Relaxed structures: V7Ir

In V7Ir, every Ir atom was replaced by Cu or Zn. Each began in the structure of V7Ir, and the atoms and the lattice relaxed within its symmetry.

V7Ir (I4/mmm), relaxed in SG4 (VASP):
{"group": "I4/mmm", "cell": {"a": 4.188, "c": 11.862}, "sites": [["Ir", "2b", 0, 0, 0.5], ["V", "2a", 0, 0, 0], ["V", "4e", 0, 0, 0.2464], ["V", "8g", 0, 0.5, 0.1266]]}

V7Ir (I4/mmm), relaxed in LDA (VASP):
{"group": "I4/mmm", "cell": {"a": 4.146, "c": 11.745}, "sites": [["Ir", "2b", 0, 0, 0.5], ["V", "2a", 0, 0, 0], ["V", "4e", 0, 0, 0.2463], ["V", "8g", 0, 0.5, 0.1272]]}

V7Ir (I4/mmm), relaxed in r2SCAN+SOC (our DFT code):
{"group": "I4/mmm", "cell": {"a": 4.209, "c": 11.917}, "sites": [["Ir", "2b", 0, 0, 0.5], ["V", "2a", 0, 0, 0], ["V", "4e", 0, 0, 0.246], ["V", "8g", 0, 0.5, 0.1264]]}

V7Zn (I4/mmm), relaxed in PBEsol (our DFT code):
{"group": "I4/mmm", "cell": {"a": 4.181, "c": 11.934}, "sites": [["V", "2a", 0, 0, 0], ["V", "4e", 0, 0, 0.245], ["V", "8g", 0, 0.5, 0.1299], ["Zn", "2b", 0, 0, 0.5]]}

V7Zn (I4/mmm), relaxed in SG4 (VASP):
{"group": "I4/mmm", "cell": {"a": 4.192, "c": 11.955}, "sites": [["V", "2a", 0, 0, 0], ["V", "4e", 0, 0, 0.245], ["V", "8g", 0, 0.5, 0.1298], ["Zn", "2b", 0, 0, 0.5]]}

V7Zn (I4/mmm), relaxed in LDA (VASP):
{"group": "I4/mmm", "cell": {"a": 4.136, "c": 11.832}, "sites": [["V", "2a", 0, 0, 0], ["V", "4e", 0, 0, 0.2452], ["V", "8g", 0, 0.5, 0.1299], ["Zn", "2b", 0, 0, 0.5]]}

V7Zn (I4/mmm), relaxed in r2SCAN+SOC (our DFT code):
{"group": "I4/mmm", "cell": {"a": 4.218, "c": 11.989}, "sites": [["V", "2a", 0, 0, 0], ["V", "4e", 0, 0, 0.2443], ["V", "8g", 0, 0.5, 0.1299], ["Zn", "2b", 0, 0, 0.5]]}

V7Zn (I4/mmm), relaxed in HSE06 (our DFT code):
{"group": "I4/mmm", "cell": {"a": 4.213, "c": 11.902}, "sites": [["V", "2a", 0, 0, 0], ["V", "4e", 0, 0, 0.2424], ["V", "8g", 0, 0.5, 0.1307], ["Zn", "2b", 0, 0, 0.5]]}
